Relaxed structures: Ge5Si

Films of Ge5Si with (11-20) faces were cut to different thicknesses. Hydrogen caps every broken bond. Indices refer to the conventional cell of the ordered crystal (P3m1). On the cubic axes of the simpler crystal in which Si and Ge aren't told apart, (11-20) is of the type {110}. The in-plane lattice was held at the bulk's, and all atoms relaxed.

The (11-20) surface of Ge5Si (P3m1), 6.0 Å film, hydrogen-capped, relaxed in PBE (GPAW):
30
Lattice="9.8879 0 0 0 6.9962 0 0 0 19.5947" pbc="T T F"
H 7.103 0.431 6.522
H 3.599 1.902 6.523
H 6.96 4.237 6.523
H 3.754 5.089 6.525
H 0.56 2.813 6.568
H 0.298 6.482 6.616
Ge 4.116 1.151 7.8
Ge 6.582 1.179 7.8
Ge 7.448 3.486 7.81
Ge 3.242 5.841 7.802
Ge 0.03 3.521 7.864
Si 0.831 5.806 7.852
Ge 0.034 0.01 9.797
Ge 7.429 0.001 9.797
Si 0.838 2.314 9.797
Ge 3.266 2.329 9.797
Ge 4.101 4.666 9.797
Ge 6.585 4.665 9.797
Ge 0.03 3.521 11.731
Si 0.831 5.806 11.742
Ge 4.116 1.151 11.795
Ge 6.582 1.179 11.795
Ge 7.448 3.486 11.784
Ge 3.242 5.841 11.792
H 0.56 2.813 13.026
H 0.298 6.482 12.979
H 7.103 0.431 13.073
H 3.599 1.902 13.072
H 6.96 4.237 13.072
H 3.754 5.089 13.069
